Relaxed structures: In2Ga2PAs3

In In2Ga2PAs3, a fraction x of the Ga atoms was replaced by Al. Every composition used one cell of 8 atoms with 2 of these sites, and the atoms and the lattice relaxed.

In2Ga2PAs3 (Pmm2), relaxed in PBEsol (VASP):
{"group": "Pmm2", "cell": {"a": 4.101, "b": 8.233, "c": 5.838}, "sites": [["As", "1a", 0, 0, 0.7311], ["As", "2h", 0.5, 0.2534, 0.2705], ["Ga", "1c", 0.5, 0, 0.4963], ["Ga", "1d", 0.5, 0.5, 0.5115], ["In", "2g", 0, 0.2564, 0.9953], ["P", "1b", 0, 0.5, 0.7294]]}

In2AlGaPAs3 (Pmm2), relaxed in PBEsol (VASP):
{"group": "Pmm2", "cell": {"a": 4.107, "b": 8.244, "c": 5.828}, "sites": [["Al", "1c", 0.5, 0, 0.4971], ["As", "1a", 0, 0, 0.7308], ["As", "2h", 0.5, 0.2534, 0.2708], ["Ga", "1d", 0.5, 0.5, 0.5108], ["In", "2g", 0, 0.2567, 0.9953], ["P", "1b", 0, 0.5, 0.7289]]}

In2Al2PAs3 (Pmm2), relaxed in PBEsol (VASP):
{"group": "Pmm2", "cell": {"a": 4.114, "b": 8.256, "c": 5.815}, "sites": [["Al", "1c", 0.5, 0, 0.496], ["Al", "1d", 0.5, 0.5, 0.512], ["As", "1a", 0, 0, 0.73], ["As", "2h", 0.5, 0.2535, 0.2713], ["In", "2g", 0, 0.2562, 0.9955], ["P", "1b", 0, 0.5, 0.7284]]}

In2Al2PAs3 (Pmm2), relaxed in r2SCAN (VASP):
{"group": "Pmm2", "cell": {"a": 4.115, "b": 8.26, "c": 5.837}, "sites": [["Al", "1c", 0.5, 0, 0.4963], ["Al", "1d", 0.5, 0.5, 0.5113], ["As", "1a", 0, 0, 0.7289], ["As", "2h", 0.5, 0.2533, 0.2722], ["In", "2g", 0, 0.2558, 0.9957], ["P", "1b", 0, 0.5, 0.7278]]}
